Relaxed structures: GaAlSb2

In strained GaAlSb2, one Al atom in 7 was replaced by Zn, Cd or Pb. All runs used one cell of 28 atoms, in which the atoms and the lattice normal to the strained plane relaxed.

GaAlSb2 (R3m), under +2.4% of biaxial strain in the (0001) plane ({111} on the underlying cubic axes), relaxed in PBEsol (VASP):
{"group": "R3m", "cell": {"a": 4.448, "c": 20.998}, "sites": [["Al", "3a", 0, 0, 0.5011], ["Ga", "3a", 0, 0, 0.0009], ["Sb", "3a", 0, 0, 0.3737], ["Sb", "3a", 0, 0, 0.8743]]}

Zn substituting for Al in GaAlSb2 (R3m), under +2.4% of biaxial strain in the (0001) plane ({111} on the underlying cubic axes), 1 in 7, relaxed in PBEsol (VASP):
{"group": "R3", "cell": {"a": 11.768, "c": 20.853}, "sites": [["Al", "9b", 0.05, 0.2393, 0.4504], ["Al", "9b", 0.14, 0.7128, 0.7834], ["Ga", "3a", 0, 0, 0.2843], ["Ga", "9b", 0.0465, 0.2355, 0.9511], ["Ga", "9b", 0.1421, 0.7144, 0.2859], ["Sb", "3a", 0, 0, 0.4118], ["Sb", "3a", 0, 0, 0.9095], ["Sb", "9b", 0.0461, 0.2379, 0.0788], ["Sb", "9b", 0.0475, 0.2378, 0.5791], ["Sb", "9b", 0.143, 0.7151, 0.912], ["Sb", "9b", 0.1462, 0.7135, 0.4131], ["Zn", "3a", 0, 0, 0.7831]]}

Cd substituting for Al in GaAlSb2 (R3m), under +2.4% of biaxial strain in the (0001) plane ({111} on the underlying cubic axes), 1 in 7, relaxed in PBEsol (VASP):
{"group": "R3", "cell": {"a": 11.768, "c": 20.989}, "sites": [["Al", "9b", 0.0476, 0.2364, 0.4513], ["Al", "9b", 0.1403, 0.7099, 0.7831], ["Cd", "3a", 0, 0, 0.7826], ["Ga", "3a", 0, 0, 0.2844], ["Ga", "9b", 0.0469, 0.2375, 0.952], ["Ga", "9b", 0.1413, 0.7154, 0.2851], ["Sb", "3a", 0, 0, 0.4113], ["Sb", "3a", 0, 0, 0.9154], ["Sb", "9b", 0.0437, 0.2378, 0.079], ["Sb", "9b", 0.0479, 0.2376, 0.5794], ["Sb", "9b", 0.1372, 0.7165, 0.4112], ["Sb", "9b", 0.1441, 0.7158, 0.911]]}

Pb substituting for Al in GaAlSb2 (R3m), under +2.4% of biaxial strain in the (0001) plane ({111} on the underlying cubic axes), 1 in 7, relaxed in PBEsol (VASP):
{"group": "R3", "cell": {"a": 11.768, "c": 21.249}, "sites": [["Al", "9b", 0.0428, 0.233, 0.4531], ["Al", "9b", 0.1437, 0.7097, 0.7845], ["Ga", "3a", 0, 0, 0.2847], ["Ga", "9b", 0.0486, 0.2415, 0.9529], ["Ga", "9b", 0.1415, 0.7159, 0.2834], ["Pb", "3a", 0, 0, 0.784], ["Sb", "3a", 0, 0, 0.4107], ["Sb", "3a", 0, 0, 0.9215], ["Sb", "9b", 0.0439, 0.2379, 0.0781], ["Sb", "9b", 0.0486, 0.238, 0.5793], ["Sb", "9b", 0.1263, 0.7202, 0.4079], ["Sb", "9b", 0.1444, 0.715, 0.9106]]}
